Computed properties of AgCd2GaSe2S2 (Fmm2)

AgCd2GaSe2S2 was built from AgCd2GaS4 (I-42m) by replacing 50% of the S by Se in an ordered pattern.

We optimised the atoms and lattice with plane-wave r2SCAN in our DFT code, keeping the symmetry. We then ran the hybrid HSE06 (VASP) on the result. For comparison we relaxed it with PBEsol (our DFT code) and the machine-learned potential MACE-MPA-0.

Computing times, on virtual CPUs of a shared AMD EPYC server
Method | k-points | One run
r2SCAN (our DFT code) | 6×6×6 | 2.6 min on 1 CPU
PBEsol (our DFT code) | 6×6×6 | 89 s on 1 CPU
r2SCAN+D3(BJ)-ATM (our DFT code) | 6×6×6 | 92 s on 1 CPU
HISS (our DFT code) | 3×3×3 | 94 s on 1 CPU
HSE06 (VASP) | 3×3×3 | not given
MACE-MPA-0 | n/a | under 1 s on 1 CPU
One run is the wall time to compute the 8-atom cell from scratch, at fixed geometry with those k-points, plus any analysis of its bands, orbitals and charges, which differs between methods.

The formation energy's elemental references include the S8 molecule.

The crystal is orthorhombic (Fmm2). Its primitive cell in fractional coordinates:
a, b, c = 7.061, 7.061, 7.049 Å; α, β, γ = 130.11°, 130.11°, 73.37°
Se 0.147 0.6193 0
Se 0.6193 0.147 0
S 0.3905 0.3905 0.5475
S 0.8429 0.8429 0.4525
Ga 0.5021 0.5021 0
Ag 0.0138 0.0138 0
Cd 0.2422 0.7422 0.5
Cd 0.7422 0.2422 0.5

Cd has 2 S at 2.55 and 2 Se at 2.64 Å; Ga has 2 S at 2.30 and 2 Se at 2.40 Å; Ag has 2 S at 2.58 and 2 Se at 2.67 Å.

Property | r2SCAN | HSE06 | PBEsol | MACE-MPA-0
Band gap (eV) | 1.18 | 1.79 | 0.63 | n/a
Formation energy (eV/atom) | −0.690 | n/a | −0.532 | −0.564
Volume per atom (Å³) | 25.07 | n/a | 24.41 | 26.09
Bulk modulus (GPa) | n/a | n/a | 60 | 47
Harmonic-mean electron mass (m_e) | 0.130 | n/a | 0.083 | n/a
Shear modulus (GPa) | n/a | n/a | 18 | 15

In r2SCAN the gap is direct; the valence edge is mainly S p and Se p.

At 0 K, r2SCAN finds no imaginary vibration at the zone centre. Its r2SCAN energy of mixing from AgCd2GaS4 and AgCd2GaSe4 in the I-42m structure is +5 meV/atom.